Crystal record: MgAl2GeN4 (I-42m)

The starting structure is a calculated one from the Alexandria database (agm004872021).

How was it computed?
We optimised the atoms and lattice with plane-wave r2SCAN in VASP, keeping the symmetry. We then ran the hybrid HSE06 (VASP) on the result.

Computing times, on virtual CPUs of a shared Intel Xeon server
Method | k-points | One run
r2SCAN (VASP) | 7×7×7 | 2.1 min on 1 CPU
revTPSS (VASP) | 7×7×7 | 3.3 min on 1 CPU
MGGAC (VASP) | 7×7×7 | 1.9 min on 1 CPU
HSE06 (VASP) | 4×4×4 | 6.6 min on 4 CPUs
DD-RSH-CAM (VASP) | 4×4×4 | 6.8 min on 4 CPUs
HSE06+BSE (VASP) | 9×9×9 | 52 min on 16 CPUs
One run is the wall time to compute the 8-atom cell from scratch, at fixed geometry with those k-points, plus any analysis of its bands, orbitals and charges, which differs between methods. One run of DD-RSH-CAM (VASP) leaves out the run for its permittivity. The time of a method with +BSE in its name includes its semilocal bands and screening, but not the run whose gap it borrows.

A mobility here is the drift mobility that phonons alone allow, with no impurities, defects or alloy disorder; a Hall mobility can be 0.6 to 2 times that. It is from the Boltzmann equation at the r2SCAN geometry, with bands fitted to a separate HSE06 run and spin–orbit coupling added. The phonons and couplings are PBEsol's, as the program for them takes no meta-GGA. The phonons are adjusted to match the speeds of sound and zone-centre vibrations of r2SCAN (VASP), and PBEsol's permittivity is lowered by a rule tuned to measured ones. In tests with r2SCAN the mobility was 0.7 to 1.2 times the highest measured one for the purest crystals (Si, Ge, GaAs and InP). Across 33 crystals this ratio was typically 1.3, as it was with PBEsol, and between 0.8 and 5 in four cases out of five. A change of under about 10% can be numerical. For electrons, two kinds of valley lie so close in energy that HSE06's usual error could change the mobility greatly.

Where are the atoms?
The crystal is tetragonal (I-42m). Its primitive cell in fractional coordinates:
a, b, c = 5.397, 5.397, 5.397 Å; α, β, γ = 130.74°, 130.74°, 72.22°
N 0.1363 0.6007 0
N 0.3993 0.3993 0.5356
N 0.6007 0.1363 0
N 0.8637 0.8637 0.4644
Mg 0 0 0
Al 0.25 0.75 0.5
Al 0.75 0.25 0.5
Ge 0.5 0.5 0

What is known of its stability?
At 0 K, r2SCAN finds no imaginary vibration at the zone centre.

What does the calculation predict?
Band gap (eV): r2SCAN gives 3.96, HSE06 gives 4.73
Formation energy (eV/atom): r2SCAN gives −1.200
Volume per atom (Å³): r2SCAN gives 11.03
Electron mobility at 300 K (mean over directions), in cm²/(V s): r2SCAN gives 517

In r2SCAN the gap is direct; the valence edge is mainly N p; the conduction edge is mainly N s. Excitons were added by the Bethe-Salpeter equation (HSE06+BSE, in VASP), on r2SCAN bands moved rigidly to the gap of HSE06. The equation's k-mesh and limited bands can put its refractive index 5% off, or 10% near the absorption edge. HSE06's gap is often 1 to 3 eV too narrow in a wide-gap crystal, and about 1 eV in a thin film, which puts the excitons too low by as much, and an index up to 15% too high. In HSE06+BSE, the mean refractive index at 589 nm is 2.18.